Relaxed structures: Mg4HfSnO8

In Mg4HfSnO8, every Sn atom was replaced by Si or Ge. Each began in the structure of Mg4HfSnO8, and the atoms and the lattice relaxed within its symmetry.

Mg4HfSnO8 (F-43m), relaxed in PBEsol (our DFT code):
{"group": "F-43m", "cell": {"a": 8.594}, "sites": [["Hf", "4b", 0, 0, 0.5], ["Mg", "16e", 0.126, 0.126, 0.126], ["O", "16e", 0.1172, 0.1172, 0.8828], ["O", "16e", 0.1317, 0.1317, 0.3683], ["Sn", "4d", 0.25, 0.25, 0.75]]}

Mg4HfSnO8 (F-43m), relaxed in BLYP (Quantum ESPRESSO):
{"group": "F-43m", "cell": {"a": 8.752}, "sites": [["Hf", "4b", 0, 0, 0.5], ["Mg", "16e", 0.1262, 0.1262, 0.1262], ["O", "16e", 0.1171, 0.1171, 0.8829], ["O", "16e", 0.1315, 0.1315, 0.3685], ["Sn", "4d", 0.25, 0.25, 0.75]]}

Mg4HfSnO8 (F-43m), relaxed in revTPSS (VASP):
{"group": "F-43m", "cell": {"a": 8.629}, "sites": [["Hf", "4b", 0, 0, 0.5], ["Mg", "16e", 0.1261, 0.1261, 0.1261], ["O", "16e", 0.1164, 0.1164, 0.8836], ["O", "16e", 0.1316, 0.1316, 0.3684], ["Sn", "4d", 0.25, 0.25, 0.75]]}

Mg4HfSnO8 (F-43m), relaxed in WC (SIESTA):
{"group": "F-43m", "cell": {"a": 8.64}, "sites": [["Hf", "4b", 0, 0, 0.5], ["Mg", "16e", 0.1261, 0.1261, 0.1261], ["O", "16e", 0.1164, 0.1164, 0.8836], ["O", "16e", 0.1311, 0.1311, 0.3689], ["Sn", "4d", 0.25, 0.25, 0.75]]}

Mg4HfSiO8 (F-43m), relaxed in r2SCAN (our DFT code):
{"group": "F-43m", "cell": {"a": 8.371}, "sites": [["Hf", "4b", 0, 0, 0.5], ["Mg", "16e", 0.127, 0.127, 0.127], ["O", "16e", 0.1335, 0.1335, 0.3665], ["O", "16e", 0.1335, 0.1335, 0.8665], ["Si", "4d", 0.25, 0.25, 0.75]]}

Mg4HfSiO8 (F-43m), relaxed in WC (SIESTA):
{"group": "F-43m", "cell": {"a": 8.408}, "sites": [["Hf", "4b", 0, 0, 0.5], ["Mg", "16e", 0.127, 0.127, 0.127], ["O", "16e", 0.1328, 0.1328, 0.8672], ["O", "16e", 0.133, 0.133, 0.367], ["Si", "4d", 0.25, 0.25, 0.75]]}

Mg4HfGeO8 (F-43m), relaxed in PBEsol (our DFT code):
{"group": "F-43m", "cell": {"a": 8.454}, "sites": [["Ge", "4d", 0.25, 0.25, 0.75], ["Hf", "4b", 0, 0, 0.5], ["Mg", "16e", 0.1269, 0.1269, 0.1269], ["O", "16e", 0.1263, 0.1263, 0.8737], ["O", "16e", 0.1327, 0.1327, 0.3673]]}

Mg4HfGeO8 (F-43m), relaxed in BLYP (Quantum ESPRESSO):
{"group": "F-43m", "cell": {"a": 8.608}, "sites": [["Ge", "4d", 0.25, 0.25, 0.75], ["Hf", "4b", 0, 0, 0.5], ["Mg", "16e", 0.1274, 0.1274, 0.1274], ["O", "16e", 0.1262, 0.1262, 0.8738], ["O", "16e", 0.1326, 0.1326, 0.3674]]}

Mg4HfGeO8 (F-43m), relaxed in revTPSS (VASP):
{"group": "F-43m", "cell": {"a": 8.466}, "sites": [["Ge", "4d", 0.25, 0.25, 0.75], ["Hf", "4b", 0, 0, 0.5], ["Mg", "16e", 0.1269, 0.1269, 0.1269], ["O", "16e", 0.1262, 0.1262, 0.8738], ["O", "16e", 0.1328, 0.1328, 0.3672]]}

Mg4HfGeO8 (F-43m), relaxed in WC (SIESTA):
{"group": "F-43m", "cell": {"a": 8.495}, "sites": [["Ge", "4d", 0.25, 0.25, 0.75], ["Hf", "4b", 0, 0, 0.5], ["Mg", "16e", 0.1271, 0.1271, 0.1271], ["O", "16e", 0.1254, 0.1254, 0.8746], ["O", "16e", 0.1323, 0.1323, 0.3677]]}
